Pb2Sn2AsSb3 (C2/m)

Pb2Sn2AsSb3 was modelled from Cd2Sn2AsSb3 (C2) by replacing Cd by Pb.

Method
We optimised the atoms and lattice with plane-wave r2SCAN in VASP, keeping the symmetry. For comparison we relaxed it with PBEsol (VASP), the machine-learned potential PET-OMAD-S and vdW-DF2 (VASP).

Computing times, on virtual CPUs of a shared Intel Xeon server
Method | k-points | One run
r2SCAN (VASP) | 6×6×6 | not given
r2SCAN (GPAW) | 6×6×6 | 7.9 min on 8 CPUs
PBEsol (VASP) | 6×6×6 | not given
vdW-DF2 (VASP) | 6×6×6 | not given
rSCAN (VASP) | 6×6×6 | not given
HSE06 (VASP) | 4×4×4 | not given
HSE12s (VASP) | 4×4×4 | not given
PET-OMAD-S | n/a | under 1 s on 1 CPU
One run is the wall time to compute the 8-atom cell from scratch, at fixed geometry with those k-points, plus any analysis of its bands, orbitals and charges, which differs between methods.

The cell's proportions changed by 100% as it relaxed. vdW-DF2 is the second nonlocal van der Waals functional, made for molecules. The density of states is a broadened average over interpolated bands, and can be 20% or more from the value at the Fermi level itself.

Structure
The crystal is monoclinic (C2/m). Its primitive cell in extended XYZ format, in Å:
8
Lattice="-2.1696 -2.4434 6.7793 2.1696 -2.4434 6.7793 0 7.4299 1.2097" pbc="T T T"
As 1.679 1.272 7.384
Pb -0.49 5.784 2.762
Pb -0.49 -3.241 12.007
Sn -0.49 -0.138 8.811
Sn -0.49 2.681 5.958
Sb -0.49 -2.443 6.779
Sb -0.49 1.723 11.16
Sb -0.49 0.82 3.608

Properties
Method | Formation energy (eV/atom) | Volume per atom (Å³) | Bulk modulus (GPa) | Density of states at E_F (states/eV per atom)
r2SCAN | 0.022 | 28.92 | n/a | 0.55
PBEsol | 0.016 | 28.15 | n/a | 0.58
PET-OMAD-S | 0.014 | 28.08 | 54 | n/a
vdW-DF2 | 0.068 | 33.78 | n/a | 0.80

It has no band gap in r2SCAN.

Stability
At 0 K, PET-OMAD-S finds no imaginary vibration in a supercell of 64 atoms. In r2SCAN it is unstable against its elements.